Relaxed structures: CuSn2ZnO4

In CuSn2ZnO4 at 2 GPa, every Cu atom was replaced by Ca or Cd. Each began in the structure of CuSn2ZnO4, and the atoms and the lattice relaxed at 2 GPa within its symmetry.

CuSn2ZnO4 (P4mm), at 2 GPa, relaxed in LDA (SIESTA):
{"group": "P4mm", "cell": {"a": 3.748, "c": 7.342}, "sites": [["Cu", "1a", 0, 0, 0.1269], ["O", "2c", 0, 0.5, 0.0696], ["O", "2c", 0, 0.5, 0.4467], ["Sn", "1a", 0, 0, 0.5962], ["Sn", "1b", 0.5, 0.5, 0.8993], ["Zn", "1b", 0.5, 0.5, 0.345]]}

CaSn2ZnO4 (P4mm), at 2 GPa, relaxed in r2SCAN+rVV10 (our DFT code):
{"group": "P4mm", "cell": {"a": 3.904, "c": 7.507}, "sites": [["Ca", "1a", 0, 0, 0.1694], ["O", "2c", 0, 0.5, 0.0209], ["O", "2c", 0, 0.5, 0.4354], ["Sn", "1a", 0, 0, 0.6097], ["Sn", "1b", 0.5, 0.5, 0.8966], ["Zn", "1b", 0.5, 0.5, 0.4115]]}

CaSn2ZnO4 (P4mm), at 2 GPa, relaxed in rVV10 (our DFT code):
{"group": "P4mm", "cell": {"a": 3.977, "c": 7.687}, "sites": [["Ca", "1a", 0, 0, 0.1674], ["O", "2c", 0, 0.5, 0.0265], ["O", "2c", 0, 0.5, 0.4366], ["Sn", "1a", 0, 0, 0.6084], ["Sn", "1b", 0.5, 0.5, 0.8999], ["Zn", "1b", 0.5, 0.5, 0.3981]]}

CaSn2ZnO4 (P4mm), at 2 GPa, relaxed in LDA (SIESTA):
{"group": "P4mm", "cell": {"a": 3.887, "c": 7.334}, "sites": [["Ca", "1a", 0, 0, 0.1741], ["O", "2c", 0, 0.5, 0.0245], ["O", "2c", 0, 0.5, 0.4338], ["Sn", "1a", 0, 0, 0.6155], ["Sn", "1b", 0.5, 0.5, 0.8927], ["Zn", "1b", 0.5, 0.5, 0.4011]]}

CdSn2ZnO4 (P4mm), at 2 GPa, relaxed in r2SCAN+rVV10 (our DFT code):
{"group": "P4mm", "cell": {"a": 3.882, "c": 7.612}, "sites": [["Cd", "1a", 0, 0, 0.1686], ["O", "2c", 0, 0.5, 0.0303], ["O", "2c", 0, 0.5, 0.4404], ["Sn", "1a", 0, 0, 0.602], ["Sn", "1b", 0.5, 0.5, 0.8995], ["Zn", "1b", 0.5, 0.5, 0.3884]]}

CdSn2ZnO4 (P4mm), at 2 GPa, relaxed in rVV10 (our DFT code):
{"group": "P4mm", "cell": {"a": 3.965, "c": 7.839}, "sites": [["Cd", "1a", 0, 0, 0.1638], ["O", "2c", 0, 0.5, 0.0312], ["O", "2c", 0, 0.5, 0.443], ["Sn", "1a", 0, 0, 0.6002], ["Sn", "1b", 0.5, 0.5, 0.9004], ["Zn", "1b", 0.5, 0.5, 0.3872]]}

CdSn2ZnO4 (P4mm), at 2 GPa, relaxed in LDA (SIESTA):
{"group": "P4mm", "cell": {"a": 3.853, "c": 7.418}, "sites": [["Cd", "1a", 0, 0, 0.1798], ["O", "2c", 0, 0.5, 0.036], ["O", "2c", 0, 0.5, 0.4361], ["Sn", "1a", 0, 0, 0.6077], ["Sn", "1b", 0.5, 0.5, 0.8965], ["Zn", "1b", 0.5, 0.5, 0.3717]]}
